Relaxed structures: YNiBi

One point defect at a time was put into YNiBi: Y interstitial; B interstitial; N interstitial. The perfect cell has 24 atoms. Its lattice was held, and the atoms relaxed.

A neutral Y interstitial in YNiBi (F-43m), 24-atom cell, spin-polarized, relaxed in PBEsol (VASP):
{"group": "F-43m", "cell": {"a": 12.78}, "sites": [["Bi", "16e", 0.1185, 0.1185, 0.6185], ["Bi", "16e", 0.1294, 0.1294, 0.1294], ["Ni", "4a", 0, 0, 0], ["Ni", "4b", 0, 0, 0.5], ["Ni", "24g", 0.0081, 0.25, 0.75], ["Y", "4d", 0.25, 0.25, 0.75], ["Y", "16e", 0.1145, 0.1145, 0.8855], ["Y", "16e", 0.1279, 0.1279, 0.3721]]}

A neutral B interstitial in YNiBi (F-43m), 24-atom cell, spin-polarized, relaxed in PBEsol (VASP):
25
Lattice="0 6.3902 6.3902 6.3902 0 6.3902 6.3902 6.3902 0" pbc="T T T"
Bi 6.396 6.402 0.027
Ni 1.569 1.584 1.6
Ni 4.778 4.78 1.584
Y 3.216 3.192 3.207
Bi 9.542 6.387 3.187
Bi 6.396 9.547 3.173
Y 6.32 6.317 3.257
Ni 4.778 1.569 4.795
Ni 1.644 4.779 4.795
B 4.556 4.779 4.795
Ni 7.991 4.779 4.795
Ni 4.778 7.99 4.795
Y 6.32 3.241 6.333
Bi 9.542 3.171 6.403
Y 3.216 6.367 6.383
Bi 6.407 6.415 6.431
Y 9.589 6.35 6.366
Bi 9.532 9.528 6.436
Y 6.353 9.593 6.372
Ni 4.778 4.779 8.006
Ni 7.96 7.974 7.99
Bi 9.532 6.421 9.544
Bi 6.407 9.534 9.55
Y 6.353 6.356 9.609
Y 9.589 9.599 9.614

A neutral N interstitial in YNiBi (F-43m), 24-atom cell, relaxed in PBEsol (VASP):
25
Lattice="0 6.3902 6.3902 6.3902 0 6.3902 6.3902 6.3902 0" pbc="T T T"
Ni 1.544 1.651 1.594
Ni 4.767 4.819 1.584
Y 3.067 3.191 3.181
Bi 9.552 6.423 3.202
Y 6.394 6.518 3.181
Bi 3.276 6.309 3.274
Bi 6.16 3.426 3.387
Ni 4.703 1.672 4.819
Ni 1.554 4.844 4.789
Ni 7.914 4.882 4.819
Ni 4.741 8.032 4.789
Bi 6.343 0.056 6.383
Bi 9.529 3.242 6.383
Bi 3.153 3.268 6.366
Y 3.137 6.448 6.413
Bi 6.317 6.432 6.366
Y 9.539 6.436 6.376
Y 6.348 9.628 6.364
Y 6.333 3.252 6.466
Ni 7.948 8.027 7.733
Ni 4.728 4.857 7.961
Y 6.373 6.519 9.594
N 7.8 8.175 9.562
Y 9.457 9.603 9.594
Bi 12.686 9.679 9.601
